Monoclinic CdHgMg4S2Te3Se from first principles

This crystal was modelled from HgZn2SSe2 (P3m1; itself made from ZnSe by substitution) by replacing 75% of the Se by Te in an ordered pattern, then replacing Zn by Mg, then making a 1 + 1 superlattice of Hg and Cd (001) planes (on the ordered crystal's own axes).

We optimised the atoms and lattice with plane-wave HSE06 in VASP, keeping the symmetry. For comparison we relaxed it with r2SCAN (VASP) and the machine-learned potential PET-OMAD-S.

Computing times, on virtual CPUs of a shared Intel Xeon server
Method | k-points | One run
HSE06 (VASP) | 4×2×4 | not given
r2SCAN (VASP) | 6×4×6 | not given
GLLB-SC (GPAW) | 6×4×6 | 6.3 min on 4 CPUs
TASK (VASP) | 6×4×6 | not given
HSEsol (VASP) | 4×2×4 | not given
PET-OMAD-S | n/a | under 1 s on 1 CPU
One run is the wall time to compute the 12-atom cell from scratch, at fixed geometry with those k-points, plus any analysis of its bands, orbitals and charges, which differs between methods. Semilocal runs correct the energies, forces and stresses of HSE06 (VASP) for a coarse k-mesh, and a single run's time leaves them out.

Spin-orbit coupling is left out of the properties listed below, though the crystal holds Hg and Te. The formation energy's elemental references include the S8 molecule. The HSE06 k-mesh is coarse, which can put its gap about 0.05 eV off.

Band gap (eV): HSE06 gives 1.48, r2SCAN gives 1.12
Formation energy (eV/atom): HSE06 gives −0.970, r2SCAN gives −0.997, PET-OMAD-S gives −0.814
Volume per atom (Å³): HSE06 gives 29.19, r2SCAN gives 29.20, PET-OMAD-S gives 28.75
Bulk modulus (GPa): PET-OMAD-S gives 43

In HSE06 the gap is direct in this ordered cell; the valence edge is mainly Te p. PBEsol in the program VASP disagrees on the band gap, giving 0.61 eV. TASK in the program VASP disagrees on the band gap, giving 1.91 eV.

At 0 K, PET-OMAD-S finds no imaginary vibration in a supercell of 24 atoms.

Monoclinic, Cm (No. 8), with a = 22.613 Å, b = 4.362 Å, c = 7.532 Å, β = 109.4°
S 2a (0.5387, 0, 0.875), 2a (0.0387, 0, 0.371)
Mg 2a (0.0059, 0, 0.005), 2a (0.5135, 0, 0.515), 2a (0.6536, 0, 0.989), 2a (0.1528, 0, 0.487)
Te 2a (0.2040, 0, 0.870), 2a (0.7032, 0, 0.373), 2a (0.3841, 0, 0.381)
Se 2a (0.8843, 0, 0.886)
Cd 2a (0.3366, 0, 0.988)
Hg 2a (0.8347, 0, 0.510)